Relaxed structures: Ta3B4

In Ta3B4, one Ta atom in 15 (7-fold site) was replaced by Ru or Re. All runs used one cell of 35 atoms, in which the atoms and the lattice relaxed.

Ru substituting for Ta (7-fold site) in Ta3B4 (Immm), 1 in 15, relaxed in r2SCAN:
35
Lattice="6.2337 -3.2695 0 3.117 6.5393 0 -4.6753 -1.6349 7.0298" pbc="T T T"
Ta -0.003 -0.009 0.031
Ta 3.117 0 0.01
Ta 6.236 0.009 0.031
B 4.664 -1.636 0.921
B 1.57 1.636 0.921
B 4.673 1.633 0.89
B 7.792 1.635 0.907
B 4.678 4.906 0.89
B 3.114 -1.636 1.878
B 0 1.635 1.889
B 3.12 1.636 1.878
B 6.236 1.632 1.881
B 3.115 4.908 1.881
Ru 4.675 3.27 2.414
Ta 4.648 -3.275 2.612
Ta 1.564 -0.009 2.615
Ta 4.67 0.009 2.615
Ta 1.586 3.275 2.612
Ta 0.014 -1.65 4.427
Ta 3.086 -1.656 4.415
Ta 0 1.635 4.415
Ta 3.148 1.656 4.415
Ta -0.014 4.92 4.427
B -1.557 -0.001 5.153
B 1.565 0.009 5.15
B 4.668 -0.009 5.15
B 1.557 3.271 5.153
B 1.558 -3.27 5.261
B 0.001 -3.272 6.149
B -3.118 0.002 6.149
B 0.002 -0.004 6.122
B 3.117 0 6.117
B -0.002 3.273 6.122
Ta -1.562 1.632 7.002
Ta 1.562 1.637 7.002

Ru substituting for Ta (7-fold site) in Ta3B4 (Immm), 1 in 15, relaxed in PBEsol:
35
Lattice="6.2157 -3.2537 0 3.108 6.5076 0 -4.6618 -1.6269 7.0082" pbc="T T T"
Ta -0.002 -0.009 0.029
Ta 3.108 0 0.009
Ta 6.218 0.009 0.029
B 4.651 -1.628 0.918
B 1.564 1.629 0.918
B 4.66 1.627 0.89
B 7.77 1.627 0.905
B 4.664 4.881 0.89
B 3.104 -1.629 1.873
B 0 1.627 1.883
B 3.112 1.629 1.873
B 6.217 1.625 1.876
B 3.107 4.883 1.876
Ru 4.662 3.254 2.425
Ta 4.637 -3.259 2.605
Ta 1.559 -0.007 2.608
Ta 4.656 0.007 2.608
Ta 1.578 3.259 2.605
Ta 0.015 -1.642 4.41
Ta 3.079 -1.648 4.4
Ta 0 1.627 4.4
Ta 3.137 1.648 4.4
Ta -0.015 4.896 4.41
B -1.553 -0.002 5.136
B 1.56 0.008 5.133
B 4.656 -0.008 5.133
B 1.553 3.255 5.136
B 1.554 -3.254 5.238
B 0 -3.255 6.128
B -3.108 0.002 6.128
B 0.001 -0.003 6.102
B 3.108 0 6.098
B -0.001 3.256 6.102
Ta -1.557 1.625 6.983
Ta 1.557 1.629 6.983

Ru substituting for Ta (7-fold site) in Ta3B4 (Immm), 1 in 15, relaxed in HISS (doubtful: the result may have an error that comes from the set-up or the analysis):
35
Lattice="6.2053 -3.2566 0 3.1022 6.5125 0 -4.6538 -1.6279 6.9962" pbc="T T T"
Ta -0.002 -0.01 0.036
Ta 3.103 0 0.013
Ta 6.207 0.01 0.036
B 4.641 -1.631 0.921
B 1.564 1.631 0.921
B 4.65 1.625 0.883
B 7.756 1.628 0.904
B 4.657 4.887 0.883
B 3.099 -1.632 1.872
B 0 1.628 1.885
B 3.107 1.631 1.872
B 6.205 1.625 1.874
B 3.103 4.887 1.874
Ru 4.654 3.256 2.357
Ta 4.625 -3.264 2.601
Ta 1.558 -0.009 2.604
Ta 4.648 0.008 2.604
Ta 1.58 3.263 2.601
Ta 3.066 -1.655 4.392
Ta 0.017 -1.647 4.406
Ta 0 1.628 4.394
Ta 3.14 1.655 4.392
Ta -0.017 4.903 4.406
B -1.549 -0.002 5.128
B 1.562 0.013 5.122
B 4.643 -0.013 5.122
B 1.549 3.259 5.128
B 1.551 -3.256 5.259
B -0.001 -3.259 6.127
B -3.101 0.003 6.127
B 0.003 -0.005 6.091
B 3.103 0 6.085
B -0.004 3.261 6.091
Ta -1.556 1.626 6.964
Ta 1.556 1.63 6.964

Ru substituting for Ta (7-fold site) in Ta3B4 (Immm), 1 in 15, relaxed in HSE06 (doubtful: the result may have an error that comes from the set-up or the analysis):
35
Lattice="6.226 -3.2646 0 3.1128 6.5289 0 -4.6694 -1.6321 7.0212" pbc="T T T"
Ta -0.002 -0.01 0.036
Ta 3.113 0 0.013
Ta 6.228 0.01 0.036
B 4.657 -1.634 0.924
B 1.569 1.634 0.924
B 4.666 1.63 0.886
B 7.782 1.632 0.908
B 4.672 4.898 0.886
B 3.109 -1.636 1.879
B 0 1.632 1.89
B 3.117 1.635 1.879
B 6.226 1.63 1.882
B 3.112 4.899 1.882
Ru 4.669 3.264 2.376
Ta 4.64 -3.271 2.61
Ta 1.562 -0.009 2.613
Ta 4.664 0.009 2.613
Ta 1.586 3.271 2.61
Ta 0.017 -1.651 4.421
Ta 3.077 -1.658 4.407
Ta 0 1.632 4.408
Ta 3.149 1.658 4.407
Ta -0.017 4.915 4.421
B -1.554 -0.002 5.145
B 1.566 0.012 5.141
B 4.66 -0.012 5.141
B 1.554 3.267 5.145
B 1.557 -3.264 5.272
B -0.001 -3.267 6.147
B -3.112 0.003 6.147
B 0.003 -0.005 6.113
B 3.113 0 6.107
B -0.003 3.269 6.113
Ta -1.561 1.63 6.989
Ta 1.56 1.634 6.989

Re substituting for Ta (7-fold site) in Ta3B4 (Immm), 1 in 15, relaxed in r2SCAN:
35
Lattice="6.2518 -3.2701 0 3.1264 6.541 0 -4.6891 -1.6355 6.9998" pbc="T T T"
Ta 0.001 -0.005 0.017
Ta 3.126 0 0.003
Ta 6.251 0.006 0.017
B 4.686 -1.637 0.906
B 1.566 1.637 0.906
B 4.686 1.646 0.899
B 7.815 1.636 0.9
B 4.692 4.896 0.899
B 3.126 -1.641 1.877
B 0 1.635 1.878
B 3.126 1.641 1.877
B 6.251 1.638 1.876
B 3.127 4.903 1.876
Re 4.689 3.271 2.53
Ta 4.674 -3.275 2.593
Ta 1.569 -0.006 2.598
Ta 4.683 0.006 2.598
Ta 1.578 3.275 2.593
Ta 0.003 -1.641 4.404
Ta 3.11 -1.641 4.398
Ta 0 1.635 4.4
Ta 3.142 1.642 4.398
Ta -0.003 4.912 4.404
B -1.565 0.003 5.128
B 1.562 0.003 5.13
B 4.69 -0.002 5.13
B 1.565 3.267 5.128
B 1.563 -3.27 5.151
B 0.005 -3.274 6.105
B -3.131 0.003 6.105
B -0.003 0.001 6.099
B 3.126 0 6.097
B 0.003 3.27 6.099
Ta -1.564 1.635 6.988
Ta 1.564 1.636 6.988

Re substituting for Ta (7-fold site) in Ta3B4 (Immm), 1 in 15, relaxed in PBEsol:
35
Lattice="6.2327 -3.2553 0 3.1167 6.5114 0 -4.6747 -1.628 6.9813" pbc="T T T"
Ta 0.001 -0.006 0.016
Ta 3.116 0 0.003
Ta 6.232 0.006 0.016
B 4.672 -1.63 0.904
B 1.561 1.63 0.904
B 4.672 1.638 0.898
B 7.791 1.628 0.899
B 4.677 4.874 0.898
B 3.115 -1.634 1.873
B 0 1.628 1.873
B 3.117 1.635 1.873
B 6.232 1.632 1.873
B 3.118 4.88 1.873
Re 4.675 3.256 2.531
Ta 4.661 -3.26 2.588
Ta 1.564 -0.005 2.593
Ta 4.669 0.005 2.593
Ta 1.572 3.26 2.588
Ta 0.004 -1.634 4.39
Ta 3.101 -1.634 4.385
Ta 0 1.628 4.386
Ta 3.132 1.635 4.385
Ta -0.004 4.89 4.39
B 1.558 -3.256 5.132
B -1.56 0.003 5.115
B 1.557 0.002 5.116
B 4.676 -0.002 5.116
B 1.56 3.253 5.115
B 0.005 -3.258 6.087
B -3.121 0.003 6.087
B -0.003 0.001 6.082
B 3.116 0 6.08
B 0.003 3.255 6.082
Ta -1.559 1.628 6.971
Ta 1.559 1.628 6.971

Re substituting for Ta (7-fold site) in Ta3B4 (Immm), 1 in 15, relaxed in HISS:
35
Lattice="6.2281 -3.2573 0 3.1148 6.5161 0 -4.6715 -1.6294 6.954" pbc="T T T"
Ta 0.002 -0.005 0.018
Ta 3.114 0 0.004
Ta 6.227 0.006 0.018
B 4.669 -1.631 0.899
B 1.559 1.631 0.899
B 4.668 1.641 0.895
B 7.786 1.63 0.895
B 4.675 4.875 0.895
B 3.115 -1.634 1.867
B 0 1.629 1.869
B 3.113 1.635 1.867
B 6.228 1.632 1.865
B 3.115 4.885 1.865
Re 4.672 3.258 2.516
Ta 4.657 -3.263 2.576
Ta 1.564 -0.006 2.581
Ta 4.664 0.007 2.581
Ta 1.572 3.264 2.576
Ta 0.001 -1.634 4.376
Ta 3.097 -1.634 4.369
Ta 0 1.629 4.371
Ta 3.131 1.634 4.369
Ta 0 4.892 4.376
B 1.557 -3.258 5.11
B -1.559 0.004 5.093
B 1.556 0.004 5.093
B 4.672 -0.003 5.093
B 1.56 3.254 5.093
B 0.004 -3.262 6.064
B -3.119 0.004 6.064
B -0.003 0.001 6.06
B 3.114 0 6.057
B 0.003 3.257 6.06
Ta -1.557 1.628 6.943
Ta 1.558 1.63 6.943

Re substituting for Ta (7-fold site) in Ta3B4 (Immm), 1 in 15, relaxed in HSE06:
35
Lattice="6.2471 -3.2654 0 3.1243 6.5323 0 -4.6857 -1.6334 6.9843" pbc="T T T"
Ta 0.001 -0.005 0.019
Ta 3.124 0 0.004
Ta 6.246 0.006 0.019
B 4.683 -1.635 0.905
B 1.564 1.635 0.905
B 4.683 1.645 0.898
B 7.809 1.634 0.899
B 4.689 4.888 0.898
B 3.124 -1.639 1.876
B 0 1.633 1.877
B 3.123 1.64 1.876
B 6.247 1.636 1.874
B 3.125 4.896 1.874
Re 4.686 3.266 2.522
Ta 4.669 -3.271 2.587
Ta 1.569 -0.006 2.593
Ta 4.678 0.007 2.593
Ta 1.578 3.271 2.587
Ta 0.002 -1.639 4.395
Ta 3.106 -1.639 4.388
Ta 0 1.633 4.389
Ta 3.141 1.639 4.388
Ta -0.002 4.905 4.395
B 1.562 -3.266 5.137
B -1.564 0.003 5.115
B 1.561 0.003 5.116
B 4.687 -0.003 5.116
B 1.564 3.263 5.115
B 0.005 -3.27 6.091
B -3.129 0.003 6.091
B -0.003 0.001 6.085
B 3.124 0 6.083
B 0.003 3.265 6.085
Ta -1.562 1.633 6.971
Ta 1.563 1.633 6.971
